Relaxed structures: NiSO4

One point defect at a time was put into NiSO4: Ni-on-S antisite; Ni interstitial. The perfect cell has 36 atoms. Its lattice was held, and the atoms relaxed.

A neutral Ni-on-S antisite in NiSO4 (Cmcm), 36-atom cell, spin-polarized, not the ground state, relaxed in r2SCAN:
{"group": "C2", "cell": {"a": 13.605, "b": 7.85, "c": 8.141, "beta": 118.32}, "sites": [["Ni", "2a", 0, 0.5659, 0], ["Ni", "4c", 0.086, 0.9153, 0.9147], ["Ni", "4c", 0.0868, 0.4149, 0.4192], ["Ni", "4c", 0.2481, 0.4168, 0.2562], ["O", "4c", 0.0622, 0.6693, 0.4301], ["O", "4c", 0.0759, 0.6841, 0.9214], ["O", "4c", 0.0801, 0.885, 0.6543], ["O", "4c", 0.0847, 0.9544, 0.1691], ["O", "4c", 0.0871, 0.3789, 0.6747], ["O", "4c", 0.0925, 0.4436, 0.1885], ["O", "4c", 0.102, 0.1667, 0.8986], ["O", "4c", 0.1028, 0.1607, 0.4014], ["O", "4c", 0.2327, 0.1625, 0.2706], ["O", "4c", 0.2347, 0.1701, 0.7749], ["O", "4c", 0.2411, 0.9416, 0.4805], ["O", "4c", 0.2419, 0.3864, 0.9907], ["S", "2b", 0, 0.7701, 0.5], ["S", "4c", 0.1652, 0.0625, 0.3302], ["S", "4c", 0.1665, 0.2692, 0.8345]]}

A neutral Ni-on-S antisite in NiSO4 (Cmcm), 36-atom cell, spin-polarized, not the ground state, relaxed in PBEsol:
{"group": "C2", "cell": {"a": 13.529, "b": 7.846, "c": 8.101, "beta": 118.2}, "sites": [["Ni", "2b", 0, 0.7287, 0.5], ["Ni", "4c", 0.0845, 0.0838, 0.4158], ["Ni", "4c", 0.0865, 0.5818, 0.9152], ["Ni", "4c", 0.2469, 0.5831, 0.7544], ["O", "4c", 0.0644, 0.832, 0.9316], ["O", "4c", 0.0715, 0.8613, 0.4288], ["O", "4c", 0.0801, 0.0491, 0.1565], ["O", "4c", 0.0843, 0.1245, 0.6683], ["O", "4c", 0.0863, 0.5467, 0.1736], ["O", "4c", 0.0924, 0.6022, 0.6864], ["O", "4c", 0.1008, 0.3332, 0.3996], ["O", "4c", 0.1028, 0.3301, 0.9043], ["O", "4c", 0.2336, 0.3338, 0.2708], ["O", "4c", 0.235, 0.3311, 0.7717], ["O", "4c", 0.2416, 0.1083, 0.9824], ["O", "4c", 0.2433, 0.5522, 0.4916], ["S", "2a", 0, 0.9325, 0], ["S", "4c", 0.1659, 0.232, 0.8316], ["S", "4c", 0.1662, 0.4342, 0.3336]]}

A neutral Ni interstitial in NiSO4 (Cmcm), 36-atom cell, spin-polarized, not the ground state, relaxed in r2SCAN:
37
Lattice="2.582 -3.9251 6.2936 2.582 3.9251 6.2936 -5.164 0 6.2936" pbc="T T T"
Ni -0.013 0.007 3.159
O -1.356 -0.259 4.739
O 1.395 -0.259 4.702
O 0.002 1.971 5.945
Ni 0.052 0.007 6.281
O 0.049 -1.972 6.648
O 2.573 1.951 6.634
O 1.225 -3.681 7.873
S 0.046 -2.763 7.873
Ni -2.563 -1.639 7.867
O -3.757 0.233 7.865
O -1.368 0.232 7.869
O 1.396 0.244 7.861
S -2.562 1.177 7.867
S 2.575 1.162 7.861
O 0.048 -1.974 9.099
O -2.559 1.938 9.095
O 2.572 1.953 9.086
Ni 0.067 0.002 9.445
O -2.568 -1.976 9.807
O 2.619 -1.954 9.789
O 0.007 1.981 9.803
S 2.602 -1.166 11.014
S -2.561 -1.128 11.029
O -1.355 -0.257 10.982
O 1.397 -0.269 11.003
O 3.806 -0.269 11.024
S 0.018 2.797 10.999
O -1.188 3.667 11.045
O -2.549 -1.944 12.225
O 0.025 1.949 12.221
Ni 0.035 -0.052 12.53
Ni 5.136 0.002 12.583
O 0.016 -1.987 12.933
O -1.335 0.308 14.151
O 1.375 0.308 14.17
Ni 0.004 -0.052 15.791

A neutral Ni interstitial in NiSO4 (Cmcm), 36-atom cell, spin-polarized, not the ground state, relaxed in PBEsol:
37
Lattice="2.5732 -3.9228 6.256 2.5732 3.9228 6.256 -5.1465 0 6.256" pbc="T T T"
Ni -0.017 0.008 3.139
O -1.343 -0.249 4.71
O 1.382 -0.25 4.673
O -0.002 1.961 5.927
Ni 0.057 0.008 6.244
O 0.065 -1.956 6.587
O 2.552 1.962 6.577
O 1.217 -3.693 7.825
S 0.052 -2.742 7.824
Ni -2.554 -1.63 7.82
O -3.746 0.183 7.818
O -1.359 0.185 7.822
O 1.394 0.231 7.815
S -2.553 1.163 7.82
S 2.561 1.18 7.816
O 0.061 -1.96 9.063
O -2.549 1.928 9.053
O 2.548 1.966 9.053
Ni 0.074 0.002 9.389
O -2.557 -1.978 9.729
O 2.614 -1.962 9.713
O 0.002 1.968 9.735
S 2.593 -1.176 10.948
O -1.334 -0.251 10.922
O 1.382 -0.266 10.941
S 0.016 2.797 10.931
S -2.55 -1.127 10.965
O 3.804 -0.266 10.955
O -1.2 3.672 10.974
O -2.536 -1.956 12.161
O 0.024 1.945 12.167
Ni 0.037 -0.052 12.455
Ni 5.112 0.001 12.507
O 0.014 -1.995 12.843
O -1.3 0.344 14.07
O 1.336 0.349 14.082
Ni 0.001 -0.053 15.697
